Relaxed structures: Na2CO3

In Na2CO3, every Na atom was replaced by Li or Ag. Each began in the structure of Na2CO3, and the atoms and the lattice relaxed within its symmetry.

Li2CO3 (C2/m), unstable to distortion according to a learned potential, relaxed in PBE+D3 (SIESTA):
{"group": "C2/m", "cell": {"a": 8.39, "b": 4.92, "c": 5.319, "beta": 104.53}, "sites": [["C", "4i", 0.1626, 0.5, 0.245], ["Li", "2a", 0, 0, 0], ["Li", "2c", 0, 0, 0.5], ["Li", "4i", 0.1984, 0.5, 0.7547], ["O", "4i", 0.2065, 0, 0.8457], ["O", "8j", 0.0987, 0.2707, 0.2914]]}

Ag2CO3 (C2/m), unstable to distortion according to a learned potential, relaxed in PBE+D3 (SIESTA) (doubtful: it relaxed to a cell whose proportions differ from the given one's by over 8%):
{"group": "C2/m", "cell": {"a": 9.394, "b": 5.251, "c": 6.872, "beta": 111.33}, "sites": [["Ag", "2a", 0, 0, 0], ["Ag", "2c", 0, 0, 0.5], ["Ag", "4i", 0.1699, 0.5, 0.7551], ["C", "4i", 0.1527, 0.5, 0.2518], ["O", "4i", 0.2334, 0, 0.8155], ["O", "8j", 0.0954, 0.2848, 0.285]]}

Ag2CO3 (C2/m), held on the lattice of Na2CO3, relaxed in PBE+D3 (SIESTA):
{"group": "C2/m", "cell": {"a": 8.885, "b": 5.333, "c": 6.028, "beta": 103.61}, "sites": [["Ag", "2a", 0, 0, 0], ["Ag", "2c", 0, 0, 0.5], ["Ag", "4i", 0.1579, 0.5, 0.7331], ["C", "4i", 0.1693, 0.5, 0.2461], ["O", "4i", 0.2217, 0, 0.8625], ["O", "8j", 0.1147, 0.2886, 0.3008]]}
